Relaxed structures: Sc4InAlN6

One point defect at a time was put into Sc4InAlN6: N vacancy (site 2 of 6); N vacancy (site 4 of 6); Sc-on-Al antisite. The perfect cell has 48 atoms. Its lattice was held, and the atoms relaxed.

A neutral N vacancy (site 2 of 6) in Sc4InAlN6 (Pmm2), 48-atom cell, relaxed in r2SCAN:
{"group": "Fmm2", "cell": {"a": 8.984, "b": 12.612, "c": 18.846}, "sites": [["Al", "8b", 0.25, 0.25, 0.0823], ["Al", "8d", 0.2486, 0, 0.0808], ["In", "8c", 0, 0.124, 0.6654], ["In", "8c", 0, 0.1241, 0.1658], ["N", "4a", 0, 0, 0.0794], ["N", "4a", 0, 0, 0.2531], ["N", "4a", 0, 0, 0.4182], ["N", "4a", 0, 0, 0.5812], ["N", "4a", 0, 0, 0.7545], ["N", "8c", 0, 0.2487, 0.9186], ["N", "8c", 0, 0.2498, 0.7533], ["N", "8c", 0, 0.2498, 0.5812], ["N", "16e", 0.2494, 0.1245, 0.8327], ["N", "16e", 0.2494, 0.1239, 0.0052], ["N", "16e", 0.2498, 0.1256, 0.1571], ["Sc", "8b", 0.25, 0.25, 0.2483], ["Sc", "8b", 0.25, 0.25, 0.4186], ["Sc", "8c", 0, 0.1252, 0.3339], ["Sc", "8c", 0, 0.1253, 0.5031], ["Sc", "8c", 0, 0.1292, 0.8319], ["Sc", "8c", 0, 0.1299, 0.0052], ["Sc", "8d", 0.2412, 0, 0.4195], ["Sc", "8d", 0.2494, 0, 0.7499]]}

A neutral N vacancy (site 2 of 6) in Sc4InAlN6 (Pmm2), 48-atom cell, relaxed in PBEsol:
{"group": "Fmm2", "cell": {"a": 8.935, "b": 12.566, "c": 18.746}, "sites": [["Al", "8b", 0.25, 0.25, 0.0819], ["Al", "8d", 0.2489, 0, 0.0806], ["In", "8c", 0, 0.124, 0.6658], ["In", "8c", 0, 0.1241, 0.1661], ["N", "4a", 0, 0, 0.079], ["N", "4a", 0, 0, 0.2539], ["N", "4a", 0, 0, 0.4182], ["N", "4a", 0, 0, 0.5811], ["N", "4a", 0, 0, 0.7555], ["N", "8c", 0, 0.2489, 0.9187], ["N", "8c", 0, 0.2497, 0.7541], ["N", "8c", 0, 0.2498, 0.581], ["N", "16e", 0.2493, 0.1245, 0.8326], ["N", "16e", 0.2494, 0.1239, 0.0045], ["N", "16e", 0.2498, 0.1255, 0.1572], ["Sc", "8b", 0.25, 0.25, 0.2484], ["Sc", "8b", 0.25, 0.25, 0.4185], ["Sc", "8c", 0, 0.1252, 0.3341], ["Sc", "8c", 0, 0.1253, 0.5028], ["Sc", "8c", 0, 0.1293, 0.832], ["Sc", "8c", 0, 0.1301, 0.005], ["Sc", "8d", 0.2413, 0, 0.4195], ["Sc", "8d", 0.2494, 0, 0.7501]]}

A neutral N vacancy (site 4 of 6) in Sc4InAlN6 (Pmm2), 48-atom cell, relaxed in r2SCAN:
{"group": "Fmm2", "cell": {"a": 8.984, "b": 12.612, "c": 18.846}, "sites": [["Al", "8b", 0.25, 0.25, 0.0814], ["Al", "8d", 0.2496, 0, 0.08], ["In", "8c", 0, 0.1198, 0.6681], ["In", "8c", 0, 0.1275, 0.1641], ["N", "4a", 0, 0, 0.0809], ["N", "4a", 0, 0, 0.2531], ["N", "4a", 0, 0, 0.4174], ["N", "4a", 0, 0, 0.5796], ["N", "4a", 0, 0, 0.916], ["N", "8c", 0, 0.2481, 0.582], ["N", "8c", 0, 0.2493, 0.7534], ["N", "8c", 0, 0.2495, 0.9176], ["N", "16e", 0.2484, 0.1243, 0.8315], ["N", "16e", 0.2494, 0.1252, 0.0061], ["N", "16e", 0.2497, 0.1237, 0.1581], ["Sc", "8b", 0.25, 0.25, 0.2495], ["Sc", "8b", 0.25, 0.25, 0.4198], ["Sc", "8c", 0, 0.1244, 0.5031], ["Sc", "8c", 0, 0.1248, 0.3358], ["Sc", "8c", 0, 0.1253, 0.0031], ["Sc", "8c", 0, 0.1303, 0.8371], ["Sc", "8d", 0.2369, 0, 0.2455], ["Sc", "8d", 0.2485, 0, 0.9173]]}

A neutral N vacancy (site 4 of 6) in Sc4InAlN6 (Pmm2), 48-atom cell, relaxed in PBEsol:
{"group": "Fmm2", "cell": {"a": 8.935, "b": 12.566, "c": 18.746}, "sites": [["Al", "8b", 0.25, 0.25, 0.0813], ["Al", "8d", 0.2499, 0, 0.0798], ["In", "8c", 0, 0.1193, 0.6687], ["In", "8c", 0, 0.1276, 0.1645], ["N", "4a", 0, 0, 0.0807], ["N", "4a", 0, 0, 0.254], ["N", "4a", 0, 0, 0.4176], ["N", "4a", 0, 0, 0.5793], ["N", "4a", 0, 0, 0.9162], ["N", "8c", 0, 0.2479, 0.582], ["N", "8c", 0, 0.2494, 0.7543], ["N", "8c", 0, 0.2494, 0.9177], ["N", "16e", 0.2483, 0.1242, 0.8313], ["N", "16e", 0.2495, 0.1252, 0.0052], ["N", "16e", 0.2498, 0.1237, 0.1581], ["Sc", "8b", 0.25, 0.25, 0.2498], ["Sc", "8b", 0.25, 0.25, 0.4199], ["Sc", "8c", 0, 0.1244, 0.5028], ["Sc", "8c", 0, 0.1248, 0.3359], ["Sc", "8c", 0, 0.1252, 0.0029], ["Sc", "8c", 0, 0.1303, 0.8372], ["Sc", "8d", 0.2368, 0, 0.2457], ["Sc", "8d", 0.2485, 0, 0.9173]]}

A neutral Sc-on-Al antisite in Sc4InAlN6 (Pmm2), 48-atom cell, relaxed in r2SCAN:
{"group": "Fmm2", "cell": {"a": 8.984, "b": 12.612, "c": 18.846}, "sites": [["Al", "4a", 0, 0, 0.3313], ["Al", "8c", 0, 0.2476, 0.3314], ["In", "16e", 0.2493, 0.1255, 0.4158], ["N", "8b", 0.25, 0.25, 0.0041], ["N", "8b", 0.25, 0.25, 0.1676], ["N", "8b", 0.25, 0.25, 0.3311], ["N", "8c", 0, 0.1241, 0.5825], ["N", "8c", 0, 0.1243, 0.0828], ["N", "8c", 0, 0.1248, 0.4077], ["N", "8c", 0, 0.1255, 0.2547], ["N", "8c", 0, 0.1291, 0.7528], ["N", "8c", 0, 0.1313, 0.9121], ["N", "8d", 0.2422, 0, 0.3303], ["N", "8d", 0.2499, 0, 0.1679], ["N", "8d", 0.2499, 0, 0.0032], ["Sc", "4a", 0, 0, 0.0008], ["Sc", "4a", 0, 0, 0.1693], ["Sc", "4a", 0, 0, 0.4979], ["Sc", "4a", 0, 0, 0.6676], ["Sc", "4a", 0, 0, 0.8331], ["Sc", "8c", 0, 0.2496, 0.1686], ["Sc", "8c", 0, 0.2497, 0.4986], ["Sc", "16e", 0.2488, 0.1258, 0.2521], ["Sc", "16e", 0.2497, 0.125, 0.5844]]}

A neutral Sc-on-Al antisite in Sc4InAlN6 (Pmm2), 48-atom cell, relaxed in PBEsol:
{"group": "Fmm2", "cell": {"a": 8.935, "b": 12.566, "c": 18.746}, "sites": [["Al", "4a", 0, 0, 0.331], ["Al", "8c", 0, 0.248, 0.3312], ["In", "16e", 0.2493, 0.1255, 0.4161], ["N", "8b", 0.25, 0.25, 0.0049], ["N", "8b", 0.25, 0.25, 0.1677], ["N", "8b", 0.25, 0.25, 0.3308], ["N", "8c", 0, 0.1241, 0.5824], ["N", "8c", 0, 0.1245, 0.0827], ["N", "8c", 0, 0.1247, 0.4077], ["N", "8c", 0, 0.1254, 0.2539], ["N", "8c", 0, 0.1285, 0.7523], ["N", "8c", 0, 0.1311, 0.9121], ["N", "8d", 0.2429, 0, 0.3299], ["N", "8d", 0.2498, 0, 0.168], ["N", "8d", 0.2499, 0, 0.004], ["Sc", "4a", 0, 0, 0.0009], ["Sc", "4a", 0, 0, 0.1691], ["Sc", "4a", 0, 0, 0.4981], ["Sc", "4a", 0, 0, 0.6678], ["Sc", "4a", 0, 0, 0.8331], ["Sc", "8c", 0, 0.2495, 0.1685], ["Sc", "8c", 0, 0.2496, 0.4989], ["Sc", "16e", 0.2489, 0.1257, 0.2518], ["Sc", "16e", 0.2497, 0.125, 0.5845]]}
